Crystal record: PtCo3GeS2 (R-3m)

PtCo3GeS2 was derived from PtCo3SnS2 (R-3m; itself made from Co3Sn2S2 by substitution) by replacing Sn by Ge.

How was it computed?
Structure relaxed by PBEsol in the program VASP. Also run on that structure: LDA (GPAW). Relaxed separately: the machine-learned potential MACE-MPA-0.

Computing times, on virtual CPUs of a shared server
Method | k-points | One run
PBEsol (VASP) | 9×9×9 | not given
LDA (GPAW) | 9×9×9 | 5.7 min on 6 CPUs
MACE-MPA-0 | n/a | under 1 s on 1 CPU
One run is the wall time to compute the 7-atom cell from scratch, at fixed geometry with those k-points, plus any analysis of its bands, orbitals and charges, which differs between methods.

A machine-learned potential finds that this structure, once disturbed, distorts and gains at least 24 meV per atom. The formation energy's elemental references include the S8 molecule. Bulk PtCo3GeS2 was computed with parallel spins. At its relaxed geometry under PBEsol, one antiparallel start ends about 25 meV per magnetic atom higher, and no other order was tried.

Where are the atoms?
data_PtCo3GeS2
_symmetry_space_group_name_H-M 'R-3m'
_symmetry_Int_Tables_number 166
_cell_length_a 4.945
_cell_length_b 4.945
_cell_length_c 13.333
_cell_angle_alpha 90
_cell_angle_beta 90
_cell_angle_gamma 120
loop_
_atom_site_label
_atom_site_fract_x
_atom_site_fract_y
_atom_site_fract_z
S1 0 0 0.2863
Co1 0 0.5 0.5
Ge1 0 0 0.5
Pt1 0 0 0

What is known of its stability?
At 0 K, MACE-MPA-0 finds it unstable, with imaginary vibration at the zone centre (down to 91i cm⁻¹).

What does the calculation predict?
Property | PBEsol | MACE-MPA-0 | LDA
Formation energy (eV/atom) | −0.133 | −0.093 | n/a
Spin moment per atom (μB) | 0.37 | n/a | 0.23
Volume per atom (Å³) | 13.45 | 14.17 | n/a
Bulk modulus (GPa) | n/a | 112 | n/a

It has no band gap in PBEsol, and the states at the Fermi level are mainly Co d.